Relaxed structures from a DFT study of interstitial H in SnO (P4/nmm)

They can include metastable forms and reference structures, such as a clean host or a free molecule. Learned potentials proposed many of the starting structures, and made any amorphous part.

A periodic cell (HO24Sn24, charge +1), relaxed in DD-RSH-CAM:
49
Lattice="7.5891 -3.7946 4.7668 3.7946 7.5891 -4.7668 -3.7946 7.5891 4.7668" pbc="T T T"
Sn 2.83 2.849 -1.108
Sn 2.832 6.637 -1.112
Sn 6.622 6.633 -1.101
Sn 2.802 10.446 -1.103
O 2.837 0.952 0.019
O 4.736 2.849 0
O 0.937 2.852 0.013
O 8.518 2.864 0.015
O 2.839 4.74 0.003
O 6.623 4.757 0.011
O 10.412 4.756 0.012
O 0.948 6.65 0.013
O 4.726 6.647 0.034
O 8.52 6.663 0.024
O 2.832 8.56 0.017
O 0.923 10.446 0.018
O 4.736 10.453 0.048
O 2.825 12.349 0.027
O 0.923 14.242 0.01
O 6.61 8.564 0.056
Sn 0.921 0.948 1.129
Sn 4.745 0.963 1.131
Sn 4.739 4.744 1.129
Sn 8.525 4.746 1.135
Sn 0.947 4.76 1.128
Sn 0.939 8.547 1.143
Sn 0.914 12.349 1.137
Sn 4.659 8.489 1.181
H 2.817 2.827 2.358
Sn 6.656 2.853 3.646
Sn 2.83 10.444 3.65
Sn 6.639 -0.946 3.661
Sn -0.976 6.662 3.662
Sn 2.836 6.662 3.658
Sn 6.622 6.652 3.664
Sn 6.615 10.445 3.66
Sn 2.825 2.853 4.049
O 6.638 0.965 4.79
O 4.714 2.84 4.798
O 2.834 4.731 4.813
O 6.628 4.74 4.792
O 4.726 6.642 4.804
O 0.949 6.653 4.786
O 2.838 8.547 4.77
O 6.612 8.549 4.776
Sn 4.8 0.903 5.945
Sn 0.867 4.817 5.943
Sn 4.796 4.808 5.947
Sn 4.729 8.565 5.906

A periodic cell (HO24Sn24, net moment 1 μB), relaxed in DD-RSH-CAM:
49
Lattice="7.5891 -3.7946 4.7668 3.7946 7.5891 -4.7668 -3.7946 7.5891 4.7668" pbc="T T T"
Sn 2.836 2.851 -1.145
Sn 2.832 6.635 -1.12
Sn 6.569 6.639 -1.116
Sn 2.822 10.451 -1.113
O 0.932 2.844 -0.04
O 4.752 2.833 -0.003
O 8.525 2.877 -0.002
O 2.844 4.718 -0.003
O 6.616 4.749 0.043
O 0.937 6.616 -0.018
O 4.689 6.644 0.046
O 2.803 8.541 -0.023
O 4.686 10.445 0.042
O 0.928 10.458 0.002
O 6.566 8.544 0.06
Sn 4.809 0.976 1.031
Sn 0.945 0.972 1.104
Sn 0.934 4.735 1.107
Sn 4.72 4.741 1.146
Sn 8.521 4.762 1.118
Sn 0.933 8.53 1.1
Sn 0.93 12.356 1.127
Sn 4.693 8.543 1.151
H 3.666 0.698 2.469
Sn 6.61 -0.935 3.622
Sn 6.621 2.82 3.621
Sn 2.851 6.604 3.628
Sn 6.63 6.637 3.642
Sn -0.954 6.652 3.648
Sn 2.861 10.478 3.624
Sn 6.621 10.455 3.639
Sn 2.782 2.829 3.662
O 6.614 -2.818 4.747
O 4.7 -0.922 4.731
O 6.629 0.939 4.749
O 4.724 2.824 4.737
O 6.642 4.72 4.745
O -2.865 6.666 4.749
O 2.889 8.539 4.659
O 6.606 8.551 4.749
O 2.819 4.728 4.793
O -0.958 4.781 4.781
O 4.737 6.606 4.758
O 0.961 6.681 4.809
O -0.929 8.555 4.752
Sn 4.711 0.946 5.876
Sn 4.733 4.728 5.875
Sn 0.927 4.753 5.922
Sn 4.735 8.541 5.861

A periodic cell (HO24Sn24, charge -1), relaxed in DD-RSH-CAM:
49
Lattice="7.5891 -3.7946 4.7668 3.7946 7.5891 -4.7668 -3.7946 7.5891 4.7668" pbc="T T T"
Sn 6.618 6.674 -1.176
Sn 2.849 2.845 -1.121
Sn 2.854 6.622 -1.129
Sn 2.844 10.441 -1.13
O 4.731 2.843 0.014
O 0.957 2.858 -0.011
O 2.855 4.746 0.017
O 0.954 6.637 -0.011
O 4.74 6.658 0.006
O 2.834 8.534 -0.028
O 0.948 10.43 -0.001
O 4.729 10.422 -0.004
O 2.845 12.333 0.014
O 0.943 14.222 0
O 6.647 4.71 0.06
O 6.625 8.547 0.086
Sn 0.956 0.96 1.145
Sn 0.941 4.74 1.114
Sn 8.551 4.762 1.095
Sn 0.959 8.53 1.107
Sn 4.736 8.543 1.136
Sn 0.945 12.336 1.131
Sn 4.72 0.951 1.172
Sn 4.754 4.741 1.151
H 2.877 0.918 2.444
Sn 6.642 -0.941 3.61
Sn 2.826 2.802 3.595
Sn 6.646 2.846 3.618
Sn 6.643 6.629 3.644
Sn 6.637 10.435 3.635
Sn -0.95 6.644 3.65
Sn 2.836 6.623 3.657
Sn 2.842 10.447 3.659
O 6.612 -2.837 4.69
O 4.741 -0.922 4.724
O 6.648 0.955 4.723
O 4.75 2.833 4.726
O -0.96 8.539 4.726
O 2.892 8.534 4.706
O 6.629 8.529 4.747
O 6.654 4.734 4.762
O 2.847 4.769 4.812
O 0.937 6.645 4.781
O 4.759 6.62 4.759
O 4.759 10.439 4.764
Sn 4.744 0.953 5.868
Sn 0.954 4.744 5.902
Sn 4.739 4.727 5.872
Sn 4.74 8.532 5.863
